Relaxed structures: Co3PtPd2

The amount of Zn in Co3PtPd2 was varied, by putting it in place of one Pd atom (site 1 of 2) in cells of 24 and 12 atoms. In each cell the atoms and the lattice relaxed.

Zn substituting for Pd (site 1 of 2) in Co3PtPd2 (P3m1), 12.5% Zn, spin-polarized, relaxed in r2SCAN:
{"group": "P3m1", "cell": {"a": 5.319, "c": 12.829}, "sites": [["Co", "1b", "1/3", "2/3", 0.3232], ["Co", "1b", "1/3", "2/3", 0.8363], ["Co", "1c", "2/3", "1/3", 0.1769], ["Co", "3d", 0.1674, 0.3349, 0.1758], ["Co", "3d", 0.3284, 0.1642, 0.321], ["Co", "3d", 0.3342, 0.1671, 0.8364], ["Pd", "1c", "2/3", "1/3", 0.6726], ["Pd", "3d", "1/6", 0.3333, 0.6721], ["Pd", "3d", 0.5001, 0.0002, 0.4875], ["Pt", "1a", 0, 0, 0.0048], ["Pt", "3d", 0.5001, 0.0001, 0.0048], ["Zn", "1a", 0, 0, 0.494]]}

Zn substituting for Pd (site 1 of 2) in Co3PtPd2 (P3m1), 25% Zn, spin-polarized, relaxed in r2SCAN:
12
Lattice="2.6647 0 0 -1.3324 2.3077 0 0 0 25.4262" pbc="T T T"
Pt 0 0 0.114
Co 0 1.538 2.31
Co 1.332 0.769 4.179
Zn 0 0 6.251
Pd 0 1.538 8.438
Co 1.332 0.769 10.566
Pt 0 0 12.717
Co 0 1.538 14.913
Co 1.332 0.769 16.782
Pd 0 0 18.906
Pd 0 1.538 21.288
Co 1.332 0.769 23.379
